Relaxed structures: WSSe

Sheets with different numbers of (0001) layers were taken from layered WSSe, stacked as in the bulk. Indices refer to the conventional cell of the ordered crystal (R3m). Each sheet stands free in vacuum, and its atoms and in-plane lattice relaxed.

A sheet of WSSe (R3m), 3 layers, relaxed in PBE+D3(BJ) (VASP):
9
Lattice="3.22 0 0 -1.61 2.7886 0 0 0 28.6721" pbc="T T F"
S 1.61 0.93 6.44
W 0 1.859 7.984
Se 1.61 0.93 9.701
S 0 0 12.706
W 1.61 0.93 14.247
Se 0 0 15.964
S 0 1.859 18.969
W 0 0 20.51
Se 0 1.859 22.231
